Relaxed structures: Li6ZnCl8

One point defect at a time was put into Li6ZnCl8: Zn-on-Li antisite; Cl vacancy (6-fold site); F interstitial. The perfect cell has 30 atoms. Its lattice was held, and the atoms relaxed.

A neutral Zn-on-Li antisite in Li6ZnCl8 (Fm-3m), 30-atom cell, spin-polarized, relaxed in PBE (Quantum ESPRESSO):
{"group": "Pmmm", "cell": {"a": 7.302, "b": 7.302, "c": 10.327}, "sites": [["Cl", "2q", 0, 0, 0.2411], ["Cl", "2r", 0, 0.5, 0.2455], ["Cl", "2s", 0.5, 0, 0.2357], ["Cl", "2t", 0.5, 0.5, 0.2602], ["Cl", "4y", 0.2386, 0.2417, 0], ["Cl", "4z", 0.25, 0.2698, 0.5], ["Li", "8A", 0.2479, 0.252, 0.2465], ["Li", "1b", 0.5, 0, 0], ["Li", "1e", 0, 0.5, 0], ["Li", "1g", 0, 0.5, 0.5], ["Zn", "1a", 0, 0, 0], ["Zn", "1d", 0.5, 0, 0.5], ["Zn", "1h", 0.5, 0.5, 0.5]]}

A neutral Cl vacancy (6-fold site) in Li6ZnCl8 (Fm-3m), 30-atom cell, spin-polarized, relaxed in PBE (Quantum ESPRESSO):
{"group": "P-4m2", "cell": {"a": 7.302, "c": 10.327}, "sites": [["Cl", "1a", 0, 0, 0], ["Cl", "1b", 0.5, 0.5, 0], ["Cl", "1c", 0.5, 0.5, 0.5], ["Cl", "2g", 0, 0.5, 0.0108], ["Cl", "2g", 0, 0.5, 0.4915], ["Cl", "8l", 0.2395, 0.2585, 0.2516], ["Li", "2e", 0, 0, 0.2514], ["Li", "2f", 0.5, 0.5, 0.2515], ["Li", "4h", 0.2498, 0.2498, 0], ["Li", "4i", 0.2491, 0.2491, 0.5], ["Zn", "2g", 0, 0.5, 0.2516]]}

A neutral F interstitial in Li6ZnCl8 (Fm-3m), 30-atom cell, spin-polarized, relaxed in PBE (Quantum ESPRESSO):
31
Lattice="-5.1634 -5.1634 0 -5.1634 5.1634 0 0 0 -10.3268" pbc="T T T"
Cl -7.895 -0.053 -10.321
Cl -5.189 2.637 -10.289
Li -2.693 2.508 -10.203
Cl -3.45 -2.511 -8.498
Cl -0.048 -0.014 -7.848
Li -7.749 -0.065 -7.699
Cl -2.659 2.651 -7.658
Cl -5.277 0.181 -7.494
Li -5.521 -2.783 -7.432
Li -2.402 -0.521 -7.368
Li -5.241 2.627 -7.349
F -6.987 2.939 -6.784
Cl -5.131 -2.44 -5.117
Cl -7.645 0.065 -5.081
Zn -5.158 0.085 -5.078
Li -7.55 2.627 -5.066
Li -7.706 -2.532 -5.03
Cl -2.669 0.093 -5.021
Cl -4.974 2.546 -4.856
Li -5.124 -2.591 -2.633
Li -7.738 -0.044 -2.557
Cl -5.16 -0.018 -2.602
Cl -7.738 2.577 -2.576
Cl -7.668 -2.565 -2.487
Cl -10.294 -0.01 -2.471
Li -2.564 0.03 -2.516
Li -5.066 2.559 -2.453
Li -7.546 2.446 -0.246
Cl -5.299 -2.668 -0.1
Cl -2.461 0.036 -0.057
Zn -0.046 -0.044 -0.012
